Relaxed structures: Mg3ZnO4

In Mg3ZnO4, one Zn atom in 4 was replaced by Ga or Cd. All runs used one cell of 32 atoms, in which the atoms and the lattice relaxed.

Mg3ZnO4 (Imm2), relaxed in r2SCAN+D4:
{"group": "Imm2", "cell": {"a": 3.473, "b": 16.878, "c": 5.998}, "sites": [["Mg", "2a", 0, 0, 0.3354], ["Mg", "2b", 0, 0.5, 0.331], ["Mg", "4d", 0, 0.2501, 0.3332], ["Mg", "4d", 0, 0.3758, 0.6682], ["O", "2a", 0, 0, 0.6673], ["O", "2b", 0, 0.5, 0.6668], ["O", "4d", 0, 0.1247, 0.3314], ["O", "4d", 0, 0.2526, 0.667], ["O", "4d", 0, 0.3748, 0.3346], ["Zn", "4d", 0, 0.1259, 0.6653]]}

Ga substituting for Zn in Mg3ZnO4 (Imm2), 1 in 4, relaxed in r2SCAN:
32
Lattice="-3.4988 -0.0008 6.031 -3.5041 0.0007 -6.034 1.7519 -8.4739 3.018" pbc="T T T"
Mg -3.494 -2.102 -4.038
O -3.514 -0.013 -4.023
Mg -3.516 -4.251 -2.017
O -3.412 -2.128 -1.987
Mg -1.749 -6.376 -1.016
O -1.753 -4.205 -1.004
Zn -5.253 -2.134 -0.986
Ga -1.751 -2.131 -1.005
O -1.752 -0.097 -1.007
O -5.252 -0.021 -1.019
O -1.751 -2.119 0.93
Mg -1.759 -8.45 1.016
O -1.738 -6.354 0.991
Mg -1.752 -4.268 1.025
Mg -5.25 -4.235 1.009
O -5.25 -2.112 1.023
Mg -5.251 -0.003 0.991
Zn -3.505 -6.343 2.018
Zn 0.005 -6.317 2.015
O -3.493 -4.179 2.01
O -0.009 -4.171 2.013
Mg -3.511 -2.104 1.995
O -3.492 -0.01 2.009
Mg 0.001 -8.446 4.02
O -3.506 -6.357 4.043
O 0.009 -6.356 4.033
Mg -3.486 -4.258 4.014
O -3.587 -2.13 4.045
Mg -1.753 -6.368 5.021
O -1.748 -4.269 5.021
Mg -1.738 -8.449 7.049
O -1.758 -6.355 7.034

Ga substituting for Zn in Mg3ZnO4 (Imm2), 1 in 4, relaxed in PBEsol:
32
Lattice="-3.5031 -0.0009 6.038 -3.5088 0.0008 -6.0413 1.7543 -8.4954 3.0219" pbc="T T T"
Mg -3.499 -2.105 -4.043
O -3.518 -0.011 -4.028
Mg -3.522 -4.26 -2.019
O -3.426 -2.133 -1.987
Mg -1.751 -6.394 -1.019
O -1.755 -4.219 -1.005
Zn -5.26 -2.141 -0.985
Ga -1.753 -2.138 -1.006
O -1.754 -0.098 -1.01
O -5.259 -0.02 -1.021
O -1.753 -2.124 0.934
Mg -1.762 -8.471 1.021
O -1.739 -6.37 0.998
Mg -1.754 -4.28 1.027
Mg -5.257 -4.247 1.01
O -5.257 -2.117 1.02
Mg -5.258 -0.003 0.988
Zn -3.51 -6.357 2.022
Zn 0.005 -6.329 2.018
O -3.498 -4.19 2.012
O -0.008 -4.181 2.015
Mg -3.515 -2.108 1.997
O -3.497 -0.008 2.011
Mg 0.001 -8.467 4.021
O -3.51 -6.374 4.041
O 0.009 -6.373 4.031
Mg -3.488 -4.267 4.018
O -3.582 -2.136 4.052
Mg -1.755 -6.386 5.026
O -1.75 -4.284 5.028
O -1.76 -6.371 7.048
Mg -1.739 -8.471 7.06

Ga substituting for Zn in Mg3ZnO4 (Imm2), 1 in 4, relaxed in r2SCAN+D4:
32
Lattice="-3.4903 -0.0007 6.0145 -3.4956 0.0007 -6.0175 1.7477 -8.4548 3.0098" pbc="T T T"
Mg -3.486 -2.097 -4.027
O -3.506 -0.013 -4.013
Mg -3.508 -4.242 -2.012
O -3.404 -2.123 -1.982
Mg -1.745 -6.362 -1.014
O -1.749 -4.195 -1.001
Zn -5.24 -2.13 -0.984
Ga -1.746 -2.127 -1.002
O -1.748 -0.098 -1.005
O -5.24 -0.023 -1.016
O -1.747 -2.114 0.928
Mg -1.755 -8.43 1.013
O -1.734 -6.34 0.988
Mg -1.747 -4.258 1.022
Mg -5.238 -4.225 1.007
O -5.238 -2.107 1.021
Mg -5.238 -0.002 0.989
Zn -3.497 -6.328 2.012
Zn 0.005 -6.303 2.009
O -3.484 -4.168 2.004
O -0.009 -4.16 2.007
Mg -3.502 -2.099 1.99
O -3.483 -0.01 2.003
Mg 0.001 -8.426 4.009
O -3.498 -6.343 4.032
O 0.009 -6.342 4.023
Mg -3.477 -4.249 4.003
O -3.578 -2.125 4.033
Mg -1.748 -6.354 5.007
O -1.744 -4.259 5.007
Mg -1.733 -8.43 7.029
O -1.753 -6.34 7.014

Cd substituting for Zn in Mg3ZnO4 (Imm2), 1 in 4, relaxed in r2SCAN:
32
Lattice="-3.5097 0.0001 6.0642 -3.5108 -0.0002 -6.0648 1.7553 -8.5274 3.0322" pbc="T T T"
Mg -3.511 -2.119 -4.054
O -3.634 -2.135 -2.094
Mg -3.536 -4.293 -2.033
O -1.745 -8.512 -1.017
Mg -1.752 -6.418 -1.025
O -1.754 -4.382 -1.018
Zn -5.265 -2.146 -0.987
Cd -1.756 -2.148 -1.014
Mg -1.781 -8.498 1.013
O -1.765 -6.39 1.004
Mg -5.262 -4.281 1.009
Mg -1.758 -4.295 1.034
O -5.266 -2.127 1.024
O -1.755 -2.121 1.147
O -3.51 -8.506 2.032
O 0 -8.441 2.015
Zn -3.514 -6.382 2.033
Zn 0.005 -6.372 2.027
O -3.52 -4.232 2.014
O 0.009 -4.241 2.012
Mg -3.51 -2.119 2.012
Mg -3.507 -8.516 4.031
O -3.502 -6.401 4.05
Mg -3.484 -4.289 4.029
O -3.386 -2.133 3.973
Mg -0.002 -8.504 4.055
O -0.007 -6.404 4.059
Mg -1.758 -6.41 5.048
O -1.765 -8.515 5.05
O -1.756 -4.327 5.062
Mg -1.728 -8.5 7.077
O -1.744 -6.391 7.064

Cd substituting for Zn in Mg3ZnO4 (Imm2), 1 in 4, relaxed in PBEsol:
32
Lattice="-3.517 0.0001 6.0667 -3.518 -0.0002 -6.0673 1.7589 -8.5395 3.0334" pbc="T T T"
Mg -3.517 -2.12 -4.058
O -3.641 -2.139 -2.089
Mg -3.543 -4.296 -2.032
O -1.749 -8.525 -1.017
Mg -1.755 -6.43 -1.027
O -1.758 -4.389 -1.019
Zn -5.276 -2.151 -0.985
Cd -1.76 -2.153 -1.016
Mg -1.784 -8.511 1.018
O -1.769 -6.399 1.009
Mg -5.273 -4.289 1.01
Mg -1.762 -4.301 1.034
O -5.277 -2.13 1.021
O -1.758 -2.124 1.142
O -3.517 -8.518 2.03
O 0 -8.454 2.014
Zn -3.521 -6.39 2.034
Zn 0.004 -6.378 2.028
O -3.527 -4.235 2.015
O 0.009 -4.244 2.013
Mg -3.518 -2.12 2.011
Mg -3.515 -8.528 4.029
O -3.51 -6.41 4.048
Mg -3.492 -4.293 4.033
O -3.393 -2.137 3.981
Mg -0.002 -8.518 4.053
O -0.007 -6.413 4.057
Mg -1.762 -6.421 5.048
O -1.769 -8.528 5.053
O -1.759 -4.335 5.063
Mg -1.733 -8.514 7.085
O -1.748 -6.4 7.073

Cd substituting for Zn in Mg3ZnO4 (Imm2), 1 in 4, relaxed in r2SCAN+D4:
32
Lattice="-3.5008 0.0001 6.0483 -3.5019 -0.0002 -6.049 1.7509 -8.5081 3.0243" pbc="T T T"
Mg -3.501 -2.114 -4.044
O -3.626 -2.13 -2.089
Mg -3.527 -4.283 -2.027
O -1.741 -8.493 -1.015
Mg -1.747 -6.404 -1.023
O -1.75 -4.373 -1.016
Zn -5.252 -2.141 -0.983
Cd -1.752 -2.143 -1.011
Mg -1.777 -8.479 1.01
O -1.761 -6.376 1
Mg -5.249 -4.271 1.006
Mg -1.754 -4.285 1.031
O -5.252 -2.122 1.022
O -1.75 -2.116 1.145
O -3.501 -8.487 2.027
O 0 -8.422 2.01
Zn -3.505 -6.368 2.028
Zn 0.004 -6.357 2.021
O -3.511 -4.222 2.009
O 0.009 -4.231 2.007
Mg -3.501 -2.114 2.007
Mg -3.498 -8.496 4.021
Mg -0.002 -8.485 4.045
O -3.493 -6.386 4.04
O -0.007 -6.389 4.05
Mg -3.475 -4.279 4.019
O -3.377 -2.128 3.962
O -1.761 -8.496 5.037
Mg -1.754 -6.396 5.035
O -1.751 -4.317 5.049
O -1.739 -6.377 7.045
Mg -1.723 -8.481 7.059
